Computed properties of PbGeCSe (R3m)

This crystal was modelled from PbSnCSe (R3m; itself made from InAs by substitution) by replacing Sn by Ge.

rev-vdW-DF2: plane-wave DFT (VASP), gave the structure

Computing times, on virtual CPUs of a shared server
Method | k-points | One run
rev-vdW-DF2 (VASP) | 11×11×11 | 3.1 min on 2 CPUs
One run is the wall time to compute the 4-atom cell from scratch, at fixed geometry with those k-points, plus any analysis of its bands, orbitals and charges, which differs between methods.

An atom moved by 1.0 Å as the cell relaxed, so its bonds may not be those that it was built with. A machine-learned potential finds that this structure, once disturbed, distorts and gains at least 32 meV per atom. The density of states is a broadened average over interpolated bands, and can be 20% or more from the value at the Fermi level itself. The formation energy's elemental references include diamond-cubic C. The Fermi velocity is from interpolated bands, which at times puts it 10 to 20% too low.

Trigonal, R3m (No. 160, hexagonal axes), with a = 3.255 Å, c = 26.159 Å
C 3a (0, 0, 0.5096)
Se 3a (0, 0, 0.9598)
Ge 3a (0, 0, 0.8645)
Pb 3a (0, 0, 0.4162)

In rev-vdW-DF2 it is unstable against its elements.

Property | rev-vdW-DF2
Formation energy (eV/atom) | 0.358
Volume per atom (Å³) | 20.00
Density of states at E_F (states/eV per atom) | 0.36
Mean Fermi velocity (10⁵ m/s) | 7.6

It has no band gap in rev-vdW-DF2, and the states at the Fermi level are mainly Se p.